Relaxed structures: ZrZnInAl

In ZrZnInAl, one In atom in 8 was replaced by Mg, Ag or Pb. All runs used one cell of 32 atoms, in which the atoms and the lattice relaxed.

ZrZnInAl (Pmmm), relaxed in r2SCAN+rVV10:
{"group": "Pmmm", "cell": {"a": 4.123, "b": 4.154, "c": 4.24}, "sites": [["Al", "1f", 0.5, 0.5, 0], ["In", "1g", 0, 0.5, 0.5], ["Zn", "1d", 0.5, 0, 0.5], ["Zr", "1a", 0, 0, 0]]}

ZrZnInAl (Pmmm), relaxed in HSE12s:
{"group": "Pmmm", "cell": {"a": 4.154, "b": 4.173, "c": 4.271}, "sites": [["Al", "1f", 0.5, 0.5, 0], ["In", "1g", 0, 0.5, 0.5], ["Zn", "1d", 0.5, 0, 0.5], ["Zr", "1a", 0, 0, 0]]}

Mg substituting for In in ZrZnInAl (Pmmm), 1 in 8, relaxed in r2SCAN:
{"group": "Fmmm", "cell": {"a": 8.515, "b": 16.506, "c": 16.662}, "sites": [["Al", "16k", 0.25, 0.1253, 0.25], ["Al", "16o", 0.2451, 0.1235, 0.5], ["In", "4a", 0, 0, 0], ["In", "8c", 0, 0.25, 0.25], ["In", "8h", 0, 0.2481, 0], ["In", "8i", 0, 0, 0.2508], ["Mg", "4b", 0, 0, 0.5], ["Zn", "16m", 0, 0.1228, 0.3778], ["Zn", "16m", 0, 0.125, 0.1247], ["Zr", "16j", 0.25, 0.25, 0.1248], ["Zr", "16n", 0.2483, 0, 0.1255]]}

Mg substituting for In in ZrZnInAl (Pmmm), 1 in 8, relaxed in PBEsol:
{"group": "Fmmm", "cell": {"a": 8.452, "b": 16.412, "c": 16.541}, "sites": [["Al", "16k", 0.25, 0.1252, 0.25], ["Al", "16o", 0.2452, 0.1235, 0.5], ["In", "4a", 0, 0, 0], ["In", "8c", 0, 0.25, 0.25], ["In", "8h", 0, 0.248, 0], ["In", "8i", 0, 0, 0.2508], ["Mg", "4b", 0, 0, 0.5], ["Zn", "16m", 0, 0.1229, 0.3775], ["Zn", "16m", 0, 0.125, 0.1247], ["Zr", "16j", 0.25, 0.25, 0.1248], ["Zr", "16n", 0.2481, 0, 0.1256]]}

Mg substituting for In in ZrZnInAl (Pmmm), 1 in 8, relaxed in r2SCAN+rVV10:
{"group": "Fmmm", "cell": {"a": 8.487, "b": 16.455, "c": 16.608}, "sites": [["Al", "16k", 0.25, 0.1253, 0.25], ["Al", "16o", 0.245, 0.1235, 0.5], ["In", "4a", 0, 0, 0], ["In", "8c", 0, 0.25, 0.25], ["In", "8h", 0, 0.248, 0], ["In", "8i", 0, 0, 0.2508], ["Mg", "4b", 0, 0, 0.5], ["Zn", "16m", 0, 0.1229, 0.3776], ["Zn", "16m", 0, 0.125, 0.1247], ["Zr", "16j", 0.25, 0.25, 0.1248], ["Zr", "16n", 0.2483, 0, 0.1255]]}

Mg substituting for In in ZrZnInAl (Pmmm), 1 in 8, relaxed in HSE06:
{"group": "Fmmm", "cell": {"a": 8.533, "b": 16.557, "c": 16.678}, "sites": [["Al", "16k", 0.25, 0.1253, 0.25], ["Al", "16o", 0.2452, 0.1234, 0.5], ["In", "4a", 0, 0, 0], ["In", "8c", 0, 0.25, 0.25], ["In", "8h", 0, 0.2482, 0], ["In", "8i", 0, 0, 0.2507], ["Mg", "4b", 0, 0, 0.5], ["Zn", "16m", 0, 0.1228, 0.3774], ["Zn", "16m", 0, 0.125, 0.1247], ["Zr", "16j", 0.25, 0.25, 0.1248], ["Zr", "16n", 0.2482, 0, 0.1256]]}

Mg substituting for In in ZrZnInAl (Pmmm), 1 in 8, relaxed in HSE12s:
{"group": "Fmmm", "cell": {"a": 8.547, "b": 16.575, "c": 16.692}, "sites": [["Al", "16k", 0.25, 0.1253, 0.25], ["Al", "16o", 0.2453, 0.1234, 0], ["In", "4b", 0, 0, 0.5], ["In", "8c", 0, 0.25, 0.25], ["In", "8h", 0, 0.2482, 0.5], ["In", "8i", 0, 0, 0.2493], ["Mg", "4a", 0, 0, 0], ["Zn", "16m", 0, 0.1229, 0.1227], ["Zn", "16m", 0, 0.125, 0.3753], ["Zr", "16j", 0.25, 0.25, 0.1248], ["Zr", "16n", 0.2482, 0, 0.3744]]}

Ag substituting for In in ZrZnInAl (Pmmm), 1 in 8, relaxed in r2SCAN:
{"group": "Fmmm", "cell": {"a": 8.507, "b": 16.462, "c": 16.664}, "sites": [["Ag", "4b", 0, 0, 0.5], ["Al", "16k", 0.25, 0.125, 0.25], ["Al", "16o", 0.2368, 0.1217, 0.5], ["In", "4a", 0, 0, 0], ["In", "8c", 0, 0.25, 0.25], ["In", "8h", 0, 0.245, 0], ["In", "8i", 0, 0, 0.2518], ["Zn", "16m", 0, 0.1223, 0.3787], ["Zn", "16m", 0, 0.1244, 0.1255], ["Zr", "16j", 0.25, 0.25, 0.1244], ["Zr", "16n", 0.247, 0, 0.1262]]}

Ag substituting for In in ZrZnInAl (Pmmm), 1 in 8, relaxed in PBEsol:
{"group": "Fmmm", "cell": {"a": 8.437, "b": 16.36, "c": 16.556}, "sites": [["Ag", "4b", 0, 0, 0.5], ["Al", "16k", 0.25, 0.125, 0.25], ["Al", "16o", 0.2359, 0.1215, 0.5], ["In", "4a", 0, 0, 0], ["In", "8c", 0, 0.25, 0.25], ["In", "8h", 0, 0.2446, 0], ["In", "8i", 0, 0, 0.2517], ["Zn", "16m", 0, 0.1223, 0.3784], ["Zn", "16m", 0, 0.1244, 0.1254], ["Zr", "16j", 0.25, 0.25, 0.1244], ["Zr", "16n", 0.2472, 0, 0.1262]]}

Ag substituting for In in ZrZnInAl (Pmmm), 1 in 8, relaxed in r2SCAN+rVV10:
{"group": "Fmmm", "cell": {"a": 8.477, "b": 16.405, "c": 16.614}, "sites": [["Ag", "4a", 0, 0, 0], ["Al", "16k", 0.25, 0.125, 0.25], ["Al", "16o", 0.2368, 0.1217, 0], ["In", "4b", 0, 0, 0.5], ["In", "8c", 0, 0.25, 0.25], ["In", "8h", 0, 0.2449, 0.5], ["In", "8i", 0, 0, 0.2482], ["Zn", "16m", 0, 0.1223, 0.1214], ["Zn", "16m", 0, 0.1244, 0.3745], ["Zr", "16j", 0.25, 0.25, 0.1244], ["Zr", "16n", 0.2471, 0, 0.3738]]}

Ag substituting for In in ZrZnInAl (Pmmm), 1 in 8, relaxed in HSE06:
{"group": "Fmmm", "cell": {"a": 8.531, "b": 16.512, "c": 16.677}, "sites": [["Ag", "4b", 0, 0, 0.5], ["Al", "16k", 0.25, 0.125, 0.25], ["Al", "16o", 0.2379, 0.1217, 0.5], ["In", "4a", 0, 0, 0], ["In", "8c", 0, 0.25, 0.25], ["In", "8h", 0, 0.2454, 0], ["In", "8i", 0, 0, 0.2518], ["Zn", "16m", 0, 0.1223, 0.3784], ["Zn", "16m", 0, 0.1245, 0.1253], ["Zr", "16j", 0.25, 0.25, 0.1244], ["Zr", "16n", 0.2468, 0, 0.1262]]}

Ag substituting for In in ZrZnInAl (Pmmm), 1 in 8, relaxed in HSE12s:
{"group": "Fmmm", "cell": {"a": 8.546, "b": 16.528, "c": 16.691}, "sites": [["Ag", "4b", 0, 0, 0.5], ["Al", "16k", 0.25, 0.125, 0.25], ["Al", "16o", 0.2386, 0.1218, 0.5], ["In", "4a", 0, 0, 0], ["In", "8c", 0, 0.25, 0.25], ["In", "8h", 0, 0.2457, 0], ["In", "8i", 0, 0, 0.2518], ["Zn", "16m", 0, 0.1223, 0.3784], ["Zn", "16m", 0, 0.1245, 0.1253], ["Zr", "16j", 0.25, 0.25, 0.1244], ["Zr", "16n", 0.2466, 0, 0.1262]]}

Pb substituting for In in ZrZnInAl (Pmmm), 1 in 8, relaxed in r2SCAN:
{"group": "Fmmm", "cell": {"a": 8.545, "b": 16.559, "c": 16.705}, "sites": [["Al", "16k", 0.25, 0.1249, 0.25], ["Al", "16o", 0.2415, 0.1268, 0], ["In", "4a", 0, 0, 0], ["In", "8c", 0, 0.25, 0.25], ["In", "8h", 0, 0.2465, 0.5], ["In", "8i", 0, 0, 0.2497], ["Pb", "4b", 0, 0, 0.5], ["Zn", "16m", 0, 0.1252, 0.1252], ["Zn", "16m", 0, 0.1271, 0.3715], ["Zr", "16j", 0.25, 0.25, 0.1252], ["Zr", "16n", 0.2495, 0, 0.3752]]}

Pb substituting for In in ZrZnInAl (Pmmm), 1 in 8, relaxed in PBEsol:
{"group": "Fmmm", "cell": {"a": 8.484, "b": 16.452, "c": 16.589}, "sites": [["Al", "16k", 0.25, 0.1249, 0.25], ["Al", "16o", 0.2414, 0.1268, 0], ["In", "4a", 0, 0, 0], ["In", "8c", 0, 0.25, 0.25], ["In", "8h", 0, 0.2463, 0.5], ["In", "8i", 0, 0, 0.2498], ["Pb", "4b", 0, 0, 0.5], ["Zn", "16m", 0, 0.1252, 0.1253], ["Zn", "16m", 0, 0.127, 0.3717], ["Zr", "16j", 0.25, 0.25, 0.1252], ["Zr", "16n", 0.2497, 0, 0.3751]]}

Pb substituting for In in ZrZnInAl (Pmmm), 1 in 8, relaxed in r2SCAN+rVV10:
{"group": "Fmmm", "cell": {"a": 8.515, "b": 16.501, "c": 16.652}, "sites": [["Al", "16k", 0.25, 0.1249, 0.25], ["Al", "16o", 0.2416, 0.1268, 0], ["In", "4a", 0, 0, 0], ["In", "8c", 0, 0.25, 0.25], ["In", "8h", 0, 0.2465, 0.5], ["In", "8i", 0, 0, 0.2497], ["Pb", "4b", 0, 0, 0.5], ["Zn", "16m", 0, 0.1252, 0.1252], ["Zn", "16m", 0, 0.1271, 0.3716], ["Zr", "16j", 0.25, 0.25, 0.1252], ["Zr", "16n", 0.2495, 0, 0.3752]]}

Pb substituting for In in ZrZnInAl (Pmmm), 1 in 8, relaxed in HSE06:
{"group": "Fmmm", "cell": {"a": 8.564, "b": 16.611, "c": 16.705}, "sites": [["Al", "16k", 0.25, 0.1249, 0.25], ["Al", "16o", 0.2425, 0.1269, 0], ["In", "4a", 0, 0, 0], ["In", "8c", 0, 0.25, 0.25], ["In", "8h", 0, 0.247, 0.5], ["In", "8i", 0, 0, 0.2499], ["Pb", "4b", 0, 0, 0.5], ["Zn", "16m", 0, 0.1252, 0.1254], ["Zn", "16m", 0, 0.127, 0.3721], ["Zr", "16j", 0.25, 0.25, 0.1252], ["Zr", "16n", 0.2495, 0, 0.3753]]}

Pb substituting for In in ZrZnInAl (Pmmm), 1 in 8, relaxed in HSE12s:
{"group": "Fmmm", "cell": {"a": 8.579, "b": 16.624, "c": 16.72}, "sites": [["Al", "16k", 0.25, 0.1249, 0.25], ["Al", "16o", 0.2426, 0.1268, 0], ["In", "4a", 0, 0, 0], ["In", "8c", 0, 0.25, 0.25], ["In", "8h", 0, 0.2471, 0.5], ["In", "8i", 0, 0, 0.2499], ["Pb", "4b", 0, 0, 0.5], ["Zn", "16m", 0, 0.1252, 0.1254], ["Zn", "16m", 0, 0.127, 0.3722], ["Zr", "16j", 0.25, 0.25, 0.1252], ["Zr", "16n", 0.2495, 0, 0.3753]]}
